Y3IrPd2Al3 (P-62m)

The starting structure is a calculated one from the Open Quantum Materials Database.

The geometry is from r2SCAN (our DFT code, 500 eV cutoff) under symmetry constraints. Values from PBEsol (our DFT code) follow a separate relaxation.

Computing times, on virtual CPUs of a shared AMD EPYC server
Method | k-points | One run
r2SCAN (our DFT code) | 6×6×8 | 74 s on 1 CPU
PBEsol (our DFT code) | 6×6×8 | 36 s on 1 CPU
TM (VASP) | 6×6×8 | not given
SCAN (VASP) | 6×6×8 | not given
HSE06 (our DFT code) | 6×6×8 | 84 s on 8 CPUs
One run is the wall time to compute the 9-atom cell from scratch, at fixed geometry with those k-points, plus any analysis of its bands, orbitals and charges, which differs between methods.

The resistivity is only the part that phonons cause in a perfect, ordered crystal, by the Boltzmann equation with harmonic phonons and no thermal expansion. In tests, half of 74 compounds measured 1.1 to 2 times r2SCAN's value, or 1.2 to 2.1 times PBEsol's, in part from their defects. A quarter measured more, carbides often several times as much, and a few about a third less than was computed. Spin-orbit coupling is left out, and can matter with Ir: in tests with Ta, W, Re, Ir and Pt, leaving it out put the resistivity 4 to 36% low. The mean over directions is the inverse of the mean conductivity, and is near a polycrystal's value.

The crystal is hexagonal (P-62m). Its primitive cell in extended XYZ format, in Å:
9
Lattice="7.0352 0 0 -3.5176 6.0927 0 0 0 4.1323" pbc="T T T"
Al -0.806 1.396 2.066
Al 1.612 0 2.066
Al 2.711 4.696 2.066
Y -2.066 3.578 0
Y 4.131 0 0
Y 1.452 2.515 0
Pd 3.518 2.031 2.066
Pd 0 4.062 2.066
Ir 0 0 0

Formation energy (eV/atom): r2SCAN gives −0.955, PBEsol gives −0.893
Volume per atom (Å³): r2SCAN gives 19.68, PBEsol gives 19.21
Resistivity from phonons at 300 K (mean over directions), in μΩ cm: r2SCAN gives 38.5, PBEsol gives 38.4
Bulk modulus (GPa): PBEsol gives 109

It has no band gap in r2SCAN. It has none in HSE06 either.

At 0 K, r2SCAN finds no imaginary vibration in a supercell of 108 atoms.